Relaxed structures: PdSe2

Films of PdSe2 with (001) faces were cut to different thicknesses. Each has the bulk's composition, and bare surfaces. The in-plane lattice was held at the bulk's, and all atoms relaxed.

The (001) surface of PdSe2 (Pa-3), 9.3 Å film, relaxed in r2SCAN (VASP):
18
Lattice="6.2374 0 0 0 6.2374 0 0 0 20.6507" pbc="T T F"
Se 3.871 0.834 6.341
Se 5.485 3.952 6.341
Pd 6.206 0.062 7.033
Pd 3.15 3.181 7.033
Se 0.713 2.458 7.534
Se 2.406 5.577 7.534
Se 3.836 2.393 9.712
Se 5.52 5.512 9.712
Pd 3.119 0 10.325
Pd 0 3.119 10.325
Se 0.718 0.725 10.939
Se 2.401 3.844 10.939
Se 3.832 0.66 13.117
Se 5.524 3.779 13.117
Pd 3.087 3.057 13.618
Pd 0.031 6.175 13.618
Se 0.752 2.285 14.31
Se 2.367 5.404 14.31
